Crystal record: Hf2NbGa (P4/mmm)

The starting structure is a calculated one from the Alexandria database (agm001136779).

Our DFT code relaxed the cell in r2SCAN, with our DFT code's soft PAW datasets, plane waves to 500 eV, Gaussian smearing of 0.1 eV. That geometry also served for the hybrid HSE06 (our DFT code). A copy was also relaxed with PBEsol (our DFT code) and the machine-learned potential PET-MAD-S 1.6.

Computing times, on virtual CPUs of a shared AMD EPYC server
Method | k-points | One run
r2SCAN (our DFT code) | 11×11×6 | 50 s on 1 CPU
r2SCAN (VASP) | 11×11×6 | not given
PBEsol (our DFT code) | 11×11×6 | 29 s on 1 CPU
HSE06 (our DFT code) | 10×10×6 | 2.1 min on 6 CPUs
HISS (our DFT code) | 10×10×6 | 2 min on 6 CPUs
PET-MAD-S 1.6 | n/a | under 1 s on 1 CPU
One run is the wall time to compute the 4-atom cell from scratch, at fixed geometry with those k-points, plus any analysis of its bands, orbitals and charges, which differs between methods.

The Fermi velocity is from interpolated bands, which at times puts it 10 to 20% too low. HSE06 tends to make a metal's bands too wide and its moments too large, so a GGA is often nearer to measurement. The density of states is a broadened average over interpolated bands, and can be 20% or more from the value at the Fermi level itself.

Formation energy (eV/atom): r2SCAN gives −0.267, PBEsol gives −0.267, PET-MAD-S 1.6 gives −0.244
Volume per atom (Å³): r2SCAN gives 19.10, PBEsol gives 18.55, PET-MAD-S 1.6 gives 19.24
Bulk modulus (GPa): PBEsol gives 130
Density of states at E_F (states/eV per atom): r2SCAN gives 0.93, HSE06 gives 0.79, PBEsol gives 0.98
Shear modulus (GPa): PBEsol gives 48
Debye temperature from elasticity (K): PBEsol gives 256
Highest phonon at Γ (cm⁻¹): PBEsol gives 184, PET-MAD-S 1.6 gives 194
Mean Fermi velocity (10⁵ m/s): r2SCAN gives 3.9, HSE06 gives 4.5, PBEsol gives 3.6

It has no band gap in r2SCAN, and the states at the Fermi level are mainly Hf d and Nb d. It has none in HSE06 or HISS either.

At 0 K, PBEsol finds no imaginary vibration at the zone centre, though PET-MAD-S 1.6 finds almost no stiffness against one strain.

The crystal is tetragonal (P4/mmm). Its primitive cell in JSON:
{"lattice_angstrom": [[3.4572, 0.0, 0.0], [0.0, 3.4572, 0.0], [0.0, 0.0, 6.393]], "species": ["Ga", "Nb", "Hf", "Hf"], "fractional": [[0.5, 0.5, 0.5], [0.5, 0.5, 0.0], [0.0, 0.0, 0.2508], [0.0, 0.0, 0.7492]]}